Relaxed structures: Ba2AuTe2F2

One point defect at a time was put into Ba2AuTe2F2: F vacancy (site 1 of 2); F vacancy (site 2 of 2); Ba vacancy. The perfect cell has 28 atoms. Its lattice was held, and the atoms relaxed.

Ba2AuTe2F2 (P-4m2), relaxed in r2SCAN:
{"group": "P-4m2", "cell": {"a": 4.629, "c": 8.732}, "sites": [["Au", "1a", 0, 0, 0], ["Ba", "2g", 0, 0.5, 0.343], ["F", "1c", 0.5, 0.5, 0.5], ["F", "1d", 0, 0, 0.5], ["Te", "2g", 0, 0.5, 0.837]]}

Ba2AuTe2F2 (P-4m2), relaxed in PBEsol:
{"group": "P-4m2", "cell": {"a": 4.57, "c": 8.615}, "sites": [["Au", "1a", 0, 0, 0], ["Ba", "2g", 0, 0.5, 0.3421], ["F", "1c", 0.5, 0.5, 0.5], ["F", "1d", 0, 0, 0.5], ["Te", "2g", 0, 0.5, 0.8354]]}

Ba2AuTe2F2 (P-4m2), relaxed in r2SCAN+SOC:
{"group": "P-4m2", "cell": {"a": 4.627, "c": 8.714}, "sites": [["Au", "1a", 0, 0, 0], ["Ba", "2g", 0, 0.5, 0.3426], ["F", "1c", 0.5, 0.5, 0.5], ["F", "1d", 0, 0, 0.5], ["Te", "2g", 0, 0.5, 0.8373]]}

A neutral F vacancy (site 1 of 2) in Ba2AuTe2F2 (P-4m2), 28-atom cell, relaxed in r2SCAN:
{"group": "I-4m2", "cell": {"a": 9.258, "c": 17.464}, "sites": [["Au", "8g", 0.2433, 0.2433, 0], ["Ba", "8i", 0, 0.2338, 0.3378], ["Ba", "8i", 0, 0.2492, 0.8266], ["F", "2d", 0, 0.5, 0.75], ["F", "4e", 0, 0, 0.2538], ["F", "8h", 0.2455, 0.2545, 0.25], ["Te", "8i", 0, 0.253, 0.0889], ["Te", "8i", 0, 0.2572, 0.5793]]}

A neutral F vacancy (site 1 of 2) in Ba2AuTe2F2 (P-4m2), 28-atom cell, relaxed in PBEsol:
{"group": "I-4m2", "cell": {"a": 9.14, "c": 17.231}, "sites": [["Au", "8g", 0.2435, 0.2435, 0], ["Ba", "8i", 0, 0.2341, 0.3378], ["Ba", "8i", 0, 0.2492, 0.8271], ["F", "2d", 0, 0.5, 0.75], ["F", "4e", 0, 0, 0.2535], ["F", "8h", 0.245, 0.255, 0.25], ["Te", "8i", 0, 0.2535, 0.0895], ["Te", "8i", 0, 0.2575, 0.5799]]}

A neutral F vacancy (site 1 of 2) in Ba2AuTe2F2 (P-4m2), 28-atom cell, relaxed in r2SCAN+SOC:
{"group": "I-4m2", "cell": {"a": 9.253, "c": 17.427}, "sites": [["Au", "8g", 0.2434, 0.2434, 0], ["Ba", "8i", 0, 0.2339, 0.3381], ["Ba", "8i", 0, 0.2491, 0.827], ["F", "2d", 0, 0.5, 0.75], ["F", "4e", 0, 0, 0.2538], ["F", "8h", 0.2454, 0.2546, 0.25], ["Te", "8i", 0, 0.2531, 0.0886], ["Te", "8i", 0, 0.2569, 0.5791]]}

A neutral F vacancy (site 2 of 2) in Ba2AuTe2F2 (P-4m2), 28-atom cell, relaxed in r2SCAN:
{"group": "I-4m2", "cell": {"a": 9.258, "c": 17.464}, "sites": [["Au", "2c", 0, 0.5, 0.25], ["Au", "2d", 0, 0.5, 0.75], ["Au", "4e", 0, 0, 0.2467], ["Ba", "8i", 0, 0.2509, 0.4223], ["Ba", "8i", 0, 0.2622, 0.914], ["F", "2b", 0, 0, 0.5], ["F", "4f", 0, 0.5, 0.5028], ["F", "8g", 0.2458, 0.2458, 0], ["Te", "8i", 0, 0.2471, 0.6691], ["Te", "8i", 0, 0.2489, 0.1632]]}

A neutral F vacancy (site 2 of 2) in Ba2AuTe2F2 (P-4m2), 28-atom cell, relaxed in PBEsol:
{"group": "I-4m2", "cell": {"a": 9.14, "c": 17.231}, "sites": [["Au", "2c", 0, 0.5, 0.25], ["Au", "2d", 0, 0.5, 0.75], ["Au", "4e", 0, 0, 0.2472], ["Ba", "8i", 0, 0.2511, 0.4221], ["Ba", "8i", 0, 0.2615, 0.9135], ["F", "2b", 0, 0, 0.5], ["F", "4f", 0, 0.5, 0.5026], ["F", "8g", 0.2451, 0.2451, 0], ["Te", "8i", 0, 0.2473, 0.668], ["Te", "8i", 0, 0.2492, 0.1632]]}

A neutral F vacancy (site 2 of 2) in Ba2AuTe2F2 (P-4m2), 28-atom cell, relaxed in r2SCAN+SOC:
{"group": "I-4m2", "cell": {"a": 9.253, "c": 17.427}, "sites": [["Au", "2c", 0, 0.5, 0.25], ["Au", "2d", 0, 0.5, 0.75], ["Au", "4e", 0, 0, 0.247], ["Ba", "8i", 0, 0.251, 0.4222], ["Ba", "8i", 0, 0.2621, 0.9135], ["F", "2b", 0, 0, 0.5], ["F", "4f", 0, 0.5, 0.5028], ["F", "8g", 0.2455, 0.2455, 0], ["Te", "8i", 0, 0.2471, 0.669], ["Te", "8i", 0, 0.2489, 0.1637]]}

A neutral Ba vacancy in Ba2AuTe2F2 (P-4m2), 28-atom cell, relaxed in r2SCAN:
27
Lattice="0 9.2584 0 -9.2584 0 0 4.6292 4.6292 8.7322" pbc="T T T"
Au -4.629 4.626 0.05
Au -4.629 9.262 0.05
Te -6.969 4.518 1.38
Te -2.289 4.518 1.38
Te -6.969 9.369 1.38
Te -2.289 9.369 1.38
Ba -4.629 6.944 2.928
Ba 0 6.944 2.926
Ba -4.629 2.315 2.973
F -4.629 4.678 4.308
F -6.907 6.944 4.286
F -2.351 6.944 4.286
F -4.629 9.21 4.308
F 0 4.949 4.533
F 0 8.939 4.533
F -6.616 11.573 4.559
F -2.643 11.573 4.559
Ba -2.285 4.607 5.615
Ba 2.285 4.607 5.615
Ba -2.285 9.28 5.615
Ba 2.285 9.28 5.615
Te -4.629 6.944 7.241
Te 0 6.944 7.395
Te 0 11.573 7.436
Te -4.629 11.573 7.502
Au -4.629 4.703 8.706
Au -4.629 9.185 8.706

A neutral Ba vacancy in Ba2AuTe2F2 (P-4m2), 28-atom cell, relaxed in PBEsol:
27
Lattice="0 9.1401 0 -9.1401 0 0 4.5701 4.5701 8.6155" pbc="T T T"
Au -4.57 4.562 0.058
Au -4.57 9.149 0.058
Te -6.886 4.428 1.382
Te -2.254 4.428 1.382
Te -6.886 9.282 1.382
Te -2.254 9.282 1.382
Ba -4.57 2.285 2.943
Ba -4.57 6.855 2.874
Ba 0 6.855 2.87
F -6.82 6.855 4.22
F -2.32 6.855 4.22
F -4.57 4.62 4.255
F -4.57 9.091 4.255
F 0 4.881 4.466
F 0 8.829 4.466
F -6.553 11.425 4.496
F -2.587 11.425 4.496
Ba -2.255 4.553 5.552
Ba 2.255 4.553 5.552
Ba -2.255 9.158 5.552
Ba 2.255 9.158 5.552
Te -4.57 6.855 7.114
Te 0 6.855 7.274
Te 0 11.425 7.334
Te -4.57 11.425 7.371
Au -4.57 4.643 8.582
Au -4.57 9.067 8.582

A neutral Ba vacancy in Ba2AuTe2F2 (P-4m2), 28-atom cell, relaxed in r2SCAN+SOC:
27
Lattice="0 9.2531 0 -9.2531 0 0 4.6265 4.6265 8.7135" pbc="T T T"
Au -4.627 4.624 0.052
Au -4.627 9.256 0.052
Te -6.968 4.511 1.373
Te -2.285 4.511 1.373
Te -6.968 9.368 1.373
Te -2.285 9.368 1.373
Ba -4.627 6.94 2.921
Ba 0 6.94 2.915
Ba -4.627 2.313 2.966
F -4.627 4.675 4.299
F -6.904 6.94 4.276
F -2.349 6.94 4.276
F -4.627 9.205 4.299
F 0 4.948 4.526
F 0 8.932 4.526
F -6.615 11.566 4.549
F -2.638 11.566 4.549
Ba -2.284 4.604 5.608
Ba 2.284 4.604 5.608
Ba -2.284 9.275 5.608
Ba 2.284 9.275 5.608
Te -4.627 6.94 7.227
Te 0 6.94 7.389
Te 0 11.566 7.422
Te -4.627 11.566 7.48
Au -4.627 4.697 8.68
Au -4.627 9.183 8.68
